Relaxed structures: BaCaHf2O6

In BaCaHf2O6 at 10 GPa, every Ca atom was replaced by Sn or Pb. Each began in the structure of BaCaHf2O6, and the atoms and the lattice relaxed at 10 GPa within its symmetry.

BaCaHf2O6 (P4/mmm), at 10 GPa, relaxed in rSCAN (VASP):
{"group": "P4/mmm", "cell": {"a": 4.043, "c": 8.081}, "sites": [["Ba", "1c", 0.5, 0.5, 0], ["Ca", "1d", 0.5, 0.5, 0.5], ["Hf", "2g", 0, 0, 0.2551], ["O", "1a", 0, 0, 0], ["O", "1b", 0, 0, 0.5], ["O", "4i", 0, 0.5, 0.2612]]}

BaSnHf2O6 (P4/mmm), at 10 GPa, relaxed in r2SCAN (VASP):
{"group": "P4/mmm", "cell": {"a": 4.068, "c": 8.131}, "sites": [["Ba", "1c", 0.5, 0.5, 0], ["Hf", "2g", 0, 0, 0.253], ["O", "1a", 0, 0, 0], ["O", "1b", 0, 0, 0.5], ["O", "4i", 0, 0.5, 0.2526], ["Sn", "1d", 0.5, 0.5, 0.5]]}

BaSnHf2O6 (P4/mmm), at 10 GPa, relaxed in PBEsol (VASP):
{"group": "P4/mmm", "cell": {"a": 4.053, "c": 8.102}, "sites": [["Ba", "1c", 0.5, 0.5, 0], ["Hf", "2g", 0, 0, 0.2527], ["O", "1a", 0, 0, 0], ["O", "1b", 0, 0, 0.5], ["O", "4i", 0, 0.5, 0.2516], ["Sn", "1d", 0.5, 0.5, 0.5]]}

BaPbHf2O6 (P4/mmm), at 10 GPa, relaxed in r2SCAN (VASP):
{"group": "P4/mmm", "cell": {"a": 4.074, "c": 8.143}, "sites": [["Ba", "1c", 0.5, 0.5, 0], ["Hf", "2g", 0, 0, 0.2524], ["O", "1a", 0, 0, 0], ["O", "1b", 0, 0, 0.5], ["O", "4i", 0, 0.5, 0.2518], ["Pb", "1d", 0.5, 0.5, 0.5]]}

BaPbHf2O6 (P4/mmm), at 10 GPa, relaxed in PBEsol (VASP):
{"group": "P4/mmm", "cell": {"a": 4.059, "c": 8.114}, "sites": [["Ba", "1c", 0.5, 0.5, 0], ["Hf", "2g", 0, 0, 0.252], ["O", "1a", 0, 0, 0], ["O", "1b", 0, 0, 0.5], ["O", "4i", 0, 0.5, 0.2506], ["Pb", "1d", 0.5, 0.5, 0.5]]}

BaPbHf2O6 (P4/mmm), at 10 GPa, relaxed in rSCAN (VASP):
{"group": "P4/mmm", "cell": {"a": 4.066, "c": 8.127}, "sites": [["Ba", "1c", 0.5, 0.5, 0], ["Hf", "2g", 0, 0, 0.2528], ["O", "1a", 0, 0, 0], ["O", "1b", 0, 0, 0.5], ["O", "4i", 0, 0.5, 0.2529], ["Pb", "1d", 0.5, 0.5, 0.5]]}
